Relaxed structures: InBNAs

Shear strain was applied to InBNAs between [1-100] and [0001]. The strain is the decrease of the right angle between them, in hundredths of a radian. Indices refer to the conventional cell of the ordered crystal (R3m). Only the atoms relaxed in the strained cells.

InBNAs (R3m), relaxed in r2SCAN (our DFT code):
{"group": "R3m", "cell": {"a": 3.469, "c": 17.202}, "sites": [["As", "3a", 0, 0, 0.6393], ["B", "3a", 0, 0, 0.0174], ["In", "3a", 0, 0, 0.4877], ["N", "3a", 0, 0, 0.1056]]}

InBNAs (R3m), relaxed in OFR2 (VASP):
{"group": "R3m", "cell": {"a": 3.465, "c": 17.202}, "sites": [["As", "3a", 0, 0, 0.3608], ["B", "3a", 0, 0, 0.9831], ["In", "3a", 0, 0, 0.5121], ["N", "3a", 0, 0, 0.894]]}

InBNAs (R3m), relaxed in WC (SIESTA):
{"group": "R3m", "cell": {"a": 3.479, "c": 17.265}, "sites": [["As", "3a", 0, 0, 0.3604], ["B", "3a", 0, 0, 0.9832], ["In", "3a", 0, 0, 0.5118], ["N", "3a", 0, 0, 0.8945]]}

InBNAs (R3m), +1.5% shear strain between [1-100] and [0001], relaxed in r2SCAN (our DFT code):
{"group": "Cm", "cell": {"a": 6.008, "b": 3.469, "c": 6.046, "beta": 108.48}, "sites": [["As", "2a", 0.358, 0, 0.0822], ["B", "2a", 0.4808, 0.5, 0.9478], ["In", "2a", 0.0153, 0.5, 0.5368], ["N", "2a", 0.3958, 0.5, 0.6832]]}

InBNAs (R3m), +1.5% shear strain between [1-100] and [0001], relaxed in PBEsol (our DFT code):
{"group": "Cm", "cell": {"a": 5.977, "b": 3.451, "c": 6.037, "beta": 108.41}, "sites": [["As", "2a", 0.3578, 0, 0.0818], ["B", "2a", 0.4811, 0.5, 0.9485], ["In", "2a", 0.015, 0.5, 0.5358], ["N", "2a", 0.3961, 0.5, 0.6838]]}

InBNAs (R3m), +1.5% shear strain between [1-100] and [0001], relaxed in OFR2 (VASP):
{"group": "Cm", "cell": {"a": 6.002, "b": 3.465, "c": 6.045, "beta": 108.47}, "sites": [["As", "2a", 0.3582, 0, 0.0825], ["B", "2a", 0.4814, 0.5, 0.9492], ["In", "2a", 0.015, 0.5, 0.5362], ["N", "2a", 0.3954, 0.5, 0.6821]]}

InBNAs (R3m), +1.5% shear strain between [1-100] and [0001], relaxed in WC (SIESTA):
{"group": "Cm", "cell": {"a": 6.025, "b": 3.479, "c": 6.068, "beta": 108.47}, "sites": [["As", "2a", 0.3576, 0, 0.0813], ["B", "2a", 0.4814, 0.5, 0.9496], ["In", "2a", 0.0149, 0.5, 0.5354], ["N", "2a", 0.3961, 0.5, 0.6837]]}

InBNAs (R3m), +3% shear strain between [1-100] and [0001], relaxed in r2SCAN (our DFT code):
{"group": "Cm", "cell": {"a": 6.009, "b": 3.469, "c": 6.018, "beta": 107.71}, "sites": [["As", "2a", 0.3554, 0, 0.0823], ["B", "2a", 0.4791, 0.5, 0.9478], ["In", "2a", 0.0183, 0.5, 0.5367], ["N", "2a", 0.3972, 0.5, 0.6832]]}

InBNAs (R3m), +3% shear strain between [1-100] and [0001], relaxed in PBEsol (our DFT code):
{"group": "Cm", "cell": {"a": 5.978, "b": 3.451, "c": 6.009, "beta": 107.64}, "sites": [["As", "2a", 0.3551, 0, 0.082], ["B", "2a", 0.4793, 0.5, 0.9485], ["In", "2a", 0.0181, 0.5, 0.5357], ["N", "2a", 0.3975, 0.5, 0.6838]]}

InBNAs (R3m), +3% shear strain between [1-100] and [0001], relaxed in OFR2 (VASP):
{"group": "Cm", "cell": {"a": 6.003, "b": 3.465, "c": 6.017, "beta": 107.7}, "sites": [["As", "2a", 0.3554, 0, 0.0827], ["B", "2a", 0.4795, 0.5, 0.9492], ["In", "2a", 0.0181, 0.5, 0.5361], ["N", "2a", 0.3969, 0.5, 0.6821]]}

InBNAs (R3m), +3% shear strain between [1-100] and [0001], relaxed in WC (SIESTA):
{"group": "Cm", "cell": {"a": 6.026, "b": 3.479, "c": 6.04, "beta": 107.7}, "sites": [["As", "2a", 0.3548, 0, 0.0815], ["B", "2a", 0.4797, 0.5, 0.9496], ["In", "2a", 0.018, 0.5, 0.5353], ["N", "2a", 0.3975, 0.5, 0.6836]]}

InBNAs (R3m), +4.5% shear strain between [1-100] and [0001], relaxed in r2SCAN (our DFT code):
{"group": "Cm", "cell": {"a": 6.01, "b": 3.469, "c": 5.99, "beta": 106.94}, "sites": [["As", "2a", 0.3528, 0, 0.0826], ["B", "2a", 0.4773, 0.5, 0.9477], ["In", "2a", 0.0213, 0.5, 0.5366], ["N", "2a", 0.3986, 0.5, 0.6831]]}

InBNAs (R3m), +4.5% shear strain between [1-100] and [0001], relaxed in PBEsol (our DFT code):
{"group": "Cm", "cell": {"a": 5.979, "b": 3.451, "c": 5.981, "beta": 106.86}, "sites": [["As", "2a", 0.3524, 0, 0.0822], ["B", "2a", 0.4776, 0.5, 0.9485], ["In", "2a", 0.0212, 0.5, 0.5355], ["N", "2a", 0.3989, 0.5, 0.6838]]}

InBNAs (R3m), +4.5% shear strain between [1-100] and [0001], relaxed in OFR2 (VASP):
{"group": "Cm", "cell": {"a": 6.004, "b": 3.465, "c": 5.989, "beta": 106.92}, "sites": [["As", "2a", 0.3527, 0, 0.0829], ["B", "2a", 0.4777, 0.5, 0.9492], ["In", "2a", 0.0213, 0.5, 0.5359], ["N", "2a", 0.3984, 0.5, 0.682]]}

InBNAs (R3m), +4.5% shear strain between [1-100] and [0001], relaxed in WC (SIESTA):
{"group": "Cm", "cell": {"a": 6.027, "b": 3.479, "c": 6.012, "beta": 106.92}, "sites": [["As", "2a", 0.3521, 0, 0.0817], ["B", "2a", 0.4779, 0.5, 0.9496], ["In", "2a", 0.021, 0.5, 0.5351], ["N", "2a", 0.399, 0.5, 0.6836]]}
